Relaxed structures: WGeSiO6

Biaxial strain was applied to WGeSiO6 in the (001) plane. Positive strain is tensile. Indices refer to the conventional cell of the ordered crystal (P2). The atoms and the rest of the lattice relaxed, so that the only stress is the imposed one.

WGeSiO6 (P2), -2% biaxial strain in the (001) plane, relaxed in PBE (VASP):
{"group": "P2", "cell": {"a": 4.594, "b": 6.324, "c": 5.367, "beta": 112.21}, "sites": [["Ge", "1b", 0, 0.0167, 0.5], ["O", "2e", 0.1902, 0.1746, 0.3393], ["O", "2e", 0.2934, 0.867, 0.7418], ["O", "2e", 0.4319, 0.4587, 0.7284], ["Si", "1d", 0.5, 0.3194, 0.5], ["W", "1c", 0.5, 0.6632, 0]]}

WGeSiO6 (P2), -1% biaxial strain in the (001) plane, relaxed in PBE (VASP):
{"group": "P2", "cell": {"a": 4.641, "b": 6.388, "c": 5.354, "beta": 112.86}, "sites": [["Ge", "1b", 0, 0.0178, 0.5], ["O", "2e", 0.1901, 0.1749, 0.3416], ["O", "2e", 0.2926, 0.8658, 0.7402], ["O", "2e", 0.4363, 0.4593, 0.7289], ["Si", "1d", 0.5, 0.3191, 0.5], ["W", "1c", 0.5, 0.6631, 0]]}

WGeSiO6 (P2), +1% biaxial strain in the (001) plane, relaxed in PBE (VASP):
{"group": "P2", "cell": {"a": 4.734, "b": 6.518, "c": 5.322, "beta": 114.07}, "sites": [["Ge", "1b", 0, 0.0196, 0.5], ["O", "2e", 0.1904, 0.1755, 0.3467], ["O", "2e", 0.2909, 0.8635, 0.7373], ["O", "2e", 0.4445, 0.4605, 0.7298], ["Si", "1d", 0.5, 0.3185, 0.5], ["W", "1c", 0.5, 0.6629, 0]]}

WGeSiO6 (P2), +2% biaxial strain in the (001) plane, relaxed in PBE (VASP):
{"group": "P2", "cell": {"a": 4.781, "b": 6.582, "c": 5.305, "beta": 114.64}, "sites": [["Ge", "1b", 0, 0.0203, 0.5], ["O", "2e", 0.1909, 0.1758, 0.3496], ["O", "2e", 0.29, 0.8625, 0.7359], ["O", "2e", 0.4481, 0.4611, 0.7302], ["Si", "1d", 0.5, 0.3182, 0.5], ["W", "1c", 0.5, 0.6628, 0]]}

WGeSiO6 (P2), +2% biaxial strain in the (001) plane, other dimensions held, relaxed in PBE (VASP):
{"group": "P2", "cell": {"a": 4.781, "b": 6.582, "c": 5.355, "beta": 113.88}, "sites": [["Ge", "1b", 0, 0.0178, 0.5], ["O", "2e", 0.1941, 0.1758, 0.355], ["O", "2e", 0.2859, 0.8617, 0.7392], ["O", "2e", 0.4506, 0.4622, 0.7314], ["Si", "1d", 0.5, 0.3196, 0.5], ["W", "1c", 0.5, 0.6632, 0]]}
